Relaxed structures: TiMo3S7Se

In TiMo3S7Se, one S atom in 28 (site 6 of 7) was replaced by Cl, As or Te. All runs used one cell of 48 atoms, in which the atoms and the lattice relaxed.

TiMo3S7Se (Pm), relaxed in r2SCAN+D3(BJ):
{"group": "Pm", "cell": {"a": 5.606, "b": 3.214, "c": 12.253, "beta": 90.01}, "sites": [["Mo", "1a", 0.3369, 0, 0.7455], ["Mo", "1a", 0.6611, 0, 0.2522], ["Mo", "1b", 0.8311, 0.5, 0.7456], ["S", "1a", 0.3321, 0, 0.3782], ["S", "1a", 0.3325, 0, 0.1257], ["S", "1a", 0.6669, 0, 0.8707], ["S", "1a", 0.6673, 0, 0.6199], ["S", "1b", 0.1663, 0.5, 0.6226], ["S", "1b", 0.8296, 0.5, 0.1285], ["S", "1b", 0.8301, 0.5, 0.3753], ["Se", "1b", 0.1669, 0.5, 0.8838], ["Ti", "1b", 0.1792, 0.5, 0.2519]]}

TiMo3S7Se (Pm), relaxed in rVV10:
{"group": "Pm", "cell": {"a": 5.689, "b": 3.261, "c": 12.339, "beta": 90.13}, "sites": [["Mo", "1a", 0.3379, 0, 0.7453], ["Mo", "1a", 0.6629, 0, 0.2523], ["Mo", "1b", 0.8318, 0.5, 0.7453], ["S", "1a", 0.3312, 0, 0.1259], ["S", "1a", 0.332, 0, 0.3782], ["S", "1a", 0.6676, 0, 0.6187], ["S", "1a", 0.6682, 0, 0.8714], ["S", "1b", 0.1666, 0.5, 0.6216], ["S", "1b", 0.8286, 0.5, 0.1273], ["S", "1b", 0.8301, 0.5, 0.3766], ["Se", "1b", 0.1684, 0.5, 0.8854], ["Ti", "1b", 0.1745, 0.5, 0.252]]}

TiMo3S7Se (Pm), relaxed in r2SCAN+D3(BJ)-ATM:
{"group": "Pm", "cell": {"a": 5.614, "b": 3.219, "c": 12.373, "beta": 90.05}, "sites": [["Mo", "1a", 0.3368, 0, 0.7455], ["Mo", "1a", 0.661, 0, 0.2523], ["Mo", "1b", 0.8309, 0.5, 0.7455], ["S", "1a", 0.3325, 0, 0.3771], ["S", "1a", 0.3325, 0, 0.127], ["S", "1a", 0.667, 0, 0.8693], ["S", "1a", 0.667, 0, 0.621], ["S", "1b", 0.1661, 0.5, 0.6238], ["S", "1b", 0.8295, 0.5, 0.1299], ["S", "1b", 0.8304, 0.5, 0.3742], ["Se", "1b", 0.1669, 0.5, 0.8824], ["Ti", "1b", 0.1795, 0.5, 0.252]]}

Cl substituting for S (site 6 of 7) in TiMo3S7Se (Pm), 1 in 28, relaxed in r2SCAN+D3(BJ):
48
Lattice="-5.6087 6.4236 -0.0019 -5.6087 -6.4236 -0.0019 -5.6047 0 12.2963" pbc="T T T"
Se -10.283 -1.606 1.435
Se -4.677 -1.609 1.441
Se -10.283 1.606 1.435
Se -4.677 1.609 1.441
S -7.479 -3.211 1.597
S -7.479 0 1.597
S -1.868 0 1.601
S -7.479 3.211 1.597
Mo -6.557 -4.817 3.132
Mo -9.329 -3.211 3.13
Mo -6.56 -1.605 3.132
Mo -9.33 0 3.129
Mo -3.721 0 3.133
Mo -6.56 1.605 3.132
Mo -9.329 3.211 3.13
Mo -6.557 4.817 3.132
S -10.285 -1.605 4.639
S -4.677 -1.606 4.64
S -10.285 1.605 4.639
S -4.677 1.606 4.64
S -7.478 -3.211 4.673
S -13.085 0 4.67
S -7.48 0 4.673
S -7.478 3.211 4.673
S -9.358 -3.221 7.645
S -3.736 0 7.645
S -9.358 3.221 7.645
S -12.163 -1.617 7.666
S -6.556 -1.589 7.675
S -9.368 0 7.715
S -12.163 1.617 7.666
S -6.556 1.589 7.675
Ti -10.218 -4.837 9.197
Mo -7.492 -3.184 9.187
Ti -10.241 -1.659 9.163
Mo -13.104 0 9.175
Mo -7.462 0 9.19
Ti -10.241 1.659 9.163
Mo -7.492 3.184 9.187
Ti -10.218 4.837 9.197
S -9.342 -3.21 10.726
S -12.165 -1.607 10.692
S -6.544 -1.606 10.71
S -14.94 0 10.739
S -12.165 1.607 10.692
S -6.544 1.606 10.71
S -9.342 3.21 10.726
Cl -9.347 0 10.798

Cl substituting for S (site 6 of 7) in TiMo3S7Se (Pm), 1 in 28, relaxed in rVV10:
48
Lattice="-5.688 6.5169 -0.0032 -5.688 -6.5169 -0.0032 -5.681 0 12.3784" pbc="T T T"
Se -10.426 -1.629 1.42
Se -4.742 -1.633 1.428
Se -10.426 1.629 1.42
Se -4.742 1.633 1.428
S -7.583 -3.258 1.595
S -7.583 0 1.595
S -1.893 0 1.6
S -7.583 3.258 1.595
Mo -9.46 0 3.15
Mo -6.649 -4.887 3.152
Mo -9.459 -3.257 3.151
Mo -6.652 -1.629 3.153
Mo -3.771 0 3.154
Mo -6.652 1.629 3.153
Mo -9.459 3.257 3.151
Mo -6.649 4.887 3.152
S -7.583 -3.258 4.716
S -10.43 -1.628 4.68
S -4.743 -1.629 4.681
S -13.269 0 4.712
S -7.585 0 4.717
S -10.43 1.628 4.68
S -4.743 1.629 4.681
S -7.583 3.258 4.716
S -9.487 -3.269 7.691
S -12.334 -1.64 7.699
S -6.644 -1.612 7.71
S -3.787 0 7.696
S -12.334 1.64 7.699
S -6.644 1.612 7.71
S -9.487 3.269 7.691
S -9.499 0 7.767
Mo -7.587 -3.229 9.248
Ti -10.398 -1.687 9.22
Mo -13.277 0 9.235
Ti -10.398 1.687 9.22
Mo -7.587 3.229 9.248
Ti -10.375 -4.905 9.258
Mo -7.554 0 9.252
Ti -10.375 4.905 9.258
S -9.472 -3.255 10.801
S -12.333 -1.631 10.777
S -6.633 -1.629 10.799
S -15.149 0 10.811
S -12.333 1.631 10.777
S -6.633 1.629 10.799
S -9.472 3.255 10.801
Cl -9.479 0 10.878

Cl substituting for S (site 6 of 7) in TiMo3S7Se (Pm), 1 in 28, relaxed in r2SCAN+D3(BJ)-ATM:
48
Lattice="-5.6161 6.4328 -0.0015 -5.6161 -6.4328 -0.0015 -5.6129 0 12.4213" pbc="T T T"
Se -10.298 -1.608 1.467
Se -4.684 -1.61 1.473
Se -10.298 1.608 1.467
Se -4.684 1.61 1.473
S -7.49 -3.216 1.631
S -7.49 0 1.63
S -1.872 0 1.634
S -7.49 3.216 1.631
Mo -6.567 -4.824 3.164
Mo -9.343 -3.216 3.163
Mo -6.57 -1.608 3.165
Mo -9.344 0 3.161
Mo -3.727 0 3.165
Mo -6.57 1.608 3.165
Mo -9.343 3.216 3.163
Mo -6.567 4.824 3.164
S -7.489 -3.216 4.706
S -10.3 -1.607 4.671
S -4.685 -1.608 4.672
S -13.104 0 4.704
S -7.491 0 4.706
S -10.3 1.607 4.671
S -4.685 1.608 4.672
S -7.489 3.216 4.706
S -9.37 -3.225 7.737
S -3.74 0 7.736
S -9.37 3.225 7.737
S -12.179 -1.62 7.759
S -6.565 -1.591 7.768
S -9.38 0 7.809
S -12.179 1.62 7.759
S -6.565 1.591 7.768
Ti -10.227 -4.844 9.29
Mo -7.505 -3.19 9.279
Ti -10.251 -1.66 9.256
Mo -13.121 0 9.267
Mo -7.475 0 9.284
Ti -10.251 1.66 9.256
Mo -7.505 3.19 9.279
Ti -10.227 4.844 9.29
S -9.354 -3.215 10.821
S -12.18 -1.61 10.784
S -6.553 -1.608 10.802
S -14.958 0 10.833
S -12.18 1.61 10.784
S -6.553 1.608 10.802
S -9.354 3.215 10.821
Cl -9.359 0 10.896

As substituting for S (site 6 of 7) in TiMo3S7Se (Pm), 1 in 28, relaxed in r2SCAN+D3(BJ):
48
Lattice="-5.6027 6.4082 0.0005 -5.6027 -6.4082 0.0005 -5.6035 0 12.3659" pbc="T T T"
Se -10.291 -1.603 1.457
Se -4.693 -1.603 1.467
Se -10.291 1.603 1.457
Se -4.693 1.603 1.467
S -7.489 -3.202 1.62
S -7.491 0 1.619
S -1.887 0 1.624
S -7.489 3.202 1.62
Mo -6.568 -4.804 3.155
Mo -9.337 -3.203 3.157
Mo -6.572 -1.601 3.16
Mo -9.339 0 3.153
Mo -3.736 0 3.158
Mo -6.572 1.601 3.16
Mo -9.337 3.203 3.157
Mo -6.568 4.804 3.155
S -7.487 -3.204 4.701
S -10.293 -1.601 4.666
S -4.691 -1.602 4.669
S -13.088 0 4.7
S -7.492 0 4.702
S -10.293 1.601 4.666
S -4.691 1.602 4.669
S -7.487 3.204 4.701
S -9.34 -3.218 7.672
S -12.173 -1.613 7.704
S -6.528 -1.595 7.73
S -9.328 0 7.659
S -3.74 0 7.716
S -12.173 1.613 7.704
S -6.528 1.595 7.73
S -9.34 3.218 7.672
Ti -10.206 -1.603 9.128
Ti -10.206 1.603 9.128
Mo -7.487 -3.158 9.239
Mo -13.082 0 9.227
Mo -7.487 3.158 9.239
Ti -10.178 -4.794 9.263
Mo -7.519 0 9.252
Ti -10.178 4.794 9.263
S -12.117 -1.597 10.717
S -12.117 1.597 10.717
S -9.324 -3.115 10.784
S -6.518 -1.606 10.766
S -14.907 0 10.799
S -6.518 1.606 10.766
S -9.324 3.115 10.784
As -9.219 0 11.082

As substituting for S (site 6 of 7) in TiMo3S7Se (Pm), 1 in 28, relaxed in rVV10:
48
Lattice="-5.6763 6.5063 0.0034 -5.6763 -6.5063 0.0034 -5.6836 0 12.4739" pbc="T T T"
Se -10.43 -1.628 1.457
Se -4.76 -1.63 1.467
Se -10.43 1.628 1.457
Se -4.76 1.63 1.467
S -7.592 -3.25 1.632
S -7.593 0 1.632
S -1.917 0 1.635
S -7.592 3.25 1.632
Mo -6.659 -4.877 3.19
Mo -9.463 -3.252 3.195
Mo -6.664 -1.625 3.196
Mo -9.465 0 3.189
Mo -3.789 0 3.193
Mo -6.664 1.625 3.196
Mo -9.463 3.252 3.195
Mo -6.659 4.877 3.19
S -10.431 -1.625 4.723
S -4.756 -1.627 4.726
S -10.431 1.625 4.723
S -4.756 1.627 4.726
S -7.588 -3.254 4.761
S -13.262 0 4.762
S -7.594 0 4.762
S -7.588 3.254 4.761
S -9.464 -3.273 7.733
S -9.464 0 7.719
S -9.464 3.273 7.733
S -12.332 -1.639 7.757
S -6.619 -1.615 7.792
S -3.792 0 7.78
S -12.332 1.639 7.757
S -6.619 1.615 7.792
Ti -10.347 -1.636 9.192
Ti -10.347 1.636 9.192
Ti -10.325 -4.87 9.347
Mo -7.578 -3.212 9.32
Mo -13.243 0 9.306
Mo -7.631 0 9.333
Mo -7.578 3.212 9.32
Ti -10.325 4.87 9.347
S -12.266 -1.615 10.822
S -12.266 1.615 10.822
S -9.448 -3.175 10.876
S -6.611 -1.632 10.871
S -15.104 0 10.899
S -6.611 1.632 10.871
S -9.448 3.175 10.876
As -9.346 0 11.213

As substituting for S (site 6 of 7) in TiMo3S7Se (Pm), 1 in 28, relaxed in r2SCAN+D3(BJ)-ATM:
48
Lattice="-5.6104 6.4178 0.0012 -5.6104 -6.4178 0.0012 -5.6128 0 12.4973" pbc="T T T"
Se -10.304 -1.606 1.491
Se -4.699 -1.606 1.5
Se -10.304 1.606 1.491
Se -4.699 1.606 1.5
S -7.499 -3.207 1.656
S -7.5 0 1.656
S -1.889 0 1.659
S -7.499 3.207 1.656
Mo -6.577 -4.812 3.19
Mo -9.35 -3.208 3.192
Mo -6.581 -1.603 3.194
Mo -9.351 0 3.188
Mo -3.741 0 3.191
Mo -6.581 1.603 3.194
Mo -9.35 3.208 3.192
Mo -6.577 4.812 3.19
S -7.497 -3.209 4.736
S -10.306 -1.604 4.701
S -4.696 -1.604 4.703
S -13.106 0 4.736
S -7.501 0 4.737
S -10.306 1.604 4.701
S -4.696 1.604 4.703
S -7.497 3.209 4.736
S -9.355 -3.224 7.77
S -12.193 -1.616 7.8
S -6.54 -1.598 7.828
S -9.343 0 7.756
S -3.748 0 7.814
S -12.193 1.616 7.8
S -6.54 1.598 7.828
S -9.355 3.224 7.77
Ti -10.223 -1.606 9.222
Ti -10.223 1.606 9.222
Mo -7.499 -3.164 9.337
Mo -13.101 0 9.325
Mo -7.499 3.164 9.337
Ti -10.196 -4.802 9.362
Mo -7.533 0 9.351
Ti -10.196 4.802 9.362
S -12.134 -1.599 10.814
S -12.134 1.599 10.814
S -9.339 -3.119 10.882
S -6.53 -1.609 10.865
S -14.928 0 10.899
S -6.53 1.609 10.865
S -9.339 3.119 10.882
As -9.227 0 11.187

Te substituting for S (site 6 of 7) in TiMo3S7Se (Pm), 1 in 28, relaxed in r2SCAN+D3(BJ):
48
Lattice="-5.6142 6.4393 0.0203 -5.6142 -6.4393 0.0203 -5.6577 0 12.4897" pbc="T T T"
Se -4.737 -1.623 1.549
Se -4.737 1.623 1.549
Se -10.339 -1.61 1.551
Se -10.339 1.61 1.551
S -7.533 -3.218 1.708
S -7.533 0 1.707
S -1.909 0 1.698
S -7.533 3.218 1.708
Mo -6.602 -4.826 3.239
Mo -6.612 -1.609 3.243
Mo -9.381 0 3.242
Mo -3.766 0 3.224
Mo -6.612 1.609 3.243
Mo -6.602 4.826 3.239
Mo -9.378 -3.216 3.25
Mo -9.378 3.216 3.25
S -4.717 -1.609 4.737
S -4.717 1.609 4.737
S -7.519 -3.22 4.784
S -10.33 -1.607 4.758
S -13.133 0 4.8
S -7.526 0 4.785
S -10.33 1.607 4.758
S -7.519 3.22 4.784
S -9.375 -3.229 7.75
S -3.756 0 7.744
S -9.375 3.229 7.75
S -12.203 -1.616 7.794
S -6.568 -1.607 7.781
S -9.371 0 7.804
S -12.203 1.616 7.794
S -6.568 1.607 7.781
Ti -10.218 -4.827 9.312
Mo -7.517 -3.197 9.297
Ti -10.248 -1.636 9.256
Mo -13.136 0 9.308
Mo -7.481 0 9.296
Ti -10.248 1.636 9.256
Mo -7.517 3.197 9.297
Ti -10.218 4.827 9.312
S -9.349 -3.218 10.85
S -12.192 -1.615 10.814
S -6.543 -1.621 10.814
S -12.192 1.615 10.814
S -6.543 1.621 10.814
S -9.349 3.218 10.85
S -14.964 0 10.879
Te -9.352 0 11.263

Te substituting for S (site 6 of 7) in TiMo3S7Se (Pm), 1 in 28, relaxed in rVV10:
48
Lattice="-5.6964 6.5307 0.0228 -5.6964 -6.5307 0.0228 -5.7458 0 12.578" pbc="T T T"
Se -10.495 -1.633 1.541
Se -4.813 -1.648 1.542
Se -10.495 1.633 1.541
Se -4.813 1.648 1.542
S -7.648 -3.263 1.711
S -7.648 0 1.71
S -1.941 0 1.701
S -7.648 3.263 1.711
Mo -3.824 0 3.25
Mo -6.703 -4.894 3.265
Mo -9.518 -3.261 3.278
Mo -6.714 -1.632 3.27
Mo -9.522 0 3.269
Mo -6.714 1.632 3.27
Mo -9.518 3.261 3.278
Mo -6.703 4.894 3.265
S -7.633 -3.266 4.834
S -10.484 -1.629 4.806
S -4.79 -1.632 4.784
S -7.641 0 4.835
S -10.484 1.629 4.806
S -4.79 1.632 4.784
S -7.633 3.266 4.834
S -13.328 0 4.852
S -9.512 -3.277 7.805
S -12.386 -1.64 7.835
S -6.664 -1.632 7.822
S -3.813 0 7.8
S -12.386 1.64 7.835
S -6.664 1.632 7.822
S -9.512 3.277 7.805
S -9.504 0 7.871
Ti -10.423 -1.661 9.312
Ti -10.423 1.661 9.312
Ti -10.386 -4.896 9.384
Mo -7.614 -3.242 9.366
Mo -13.32 0 9.38
Mo -7.564 0 9.37
Mo -7.614 3.242 9.366
Ti -10.386 4.896 9.384
S -9.486 -3.262 10.929
S -12.37 -1.637 10.909
S -6.633 -1.647 10.913
S -12.37 1.637 10.909
S -6.633 1.647 10.913
S -9.486 3.262 10.929
S -15.183 0 10.965
Te -9.489 0 11.35

Te substituting for S (site 6 of 7) in TiMo3S7Se (Pm), 1 in 28, relaxed in r2SCAN+D3(BJ)-ATM:
48
Lattice="-5.6204 6.4478 0.0226 -5.6204 -6.4478 0.0226 -5.6688 0 12.6287" pbc="T T T"
Se -10.354 -1.612 1.593
Se -4.744 -1.624 1.587
Se -10.354 1.612 1.593
Se -4.744 1.624 1.587
S -7.544 -3.222 1.75
S -7.544 0 1.749
S -1.915 0 1.736
S -7.544 3.222 1.75
Mo -6.612 -4.833 3.28
Mo -9.391 -3.22 3.292
Mo -6.621 -1.612 3.283
Mo -9.394 0 3.285
Mo -3.772 0 3.262
Mo -6.621 1.612 3.283
Mo -9.391 3.22 3.292
Mo -6.612 4.833 3.28
S -7.529 -3.224 4.826
S -10.343 -1.609 4.801
S -4.723 -1.611 4.777
S -13.15 0 4.844
S -7.535 0 4.826
S -10.343 1.609 4.801
S -4.723 1.611 4.777
S -7.529 3.224 4.826
S -3.762 0 7.841
S -9.388 -3.231 7.851
S -12.218 -1.619 7.897
S -6.58 -1.607 7.882
S -9.387 0 7.911
S -12.218 1.619 7.897
S -6.58 1.607 7.882
S -9.388 3.231 7.851
Ti -10.231 -4.835 9.411
Mo -7.529 -3.204 9.398
Ti -10.259 -1.639 9.364
Mo -13.153 0 9.411
Mo -7.498 0 9.398
Ti -10.259 1.639 9.364
Mo -7.529 3.204 9.398
Ti -10.231 4.835 9.411
S -12.208 -1.617 10.918
S -6.554 -1.625 10.913
S -12.208 1.617 10.918
S -6.554 1.625 10.913
S -9.361 -3.225 10.952
S -14.983 0 10.981
S -9.361 3.225 10.952
Te -9.362 0 11.379
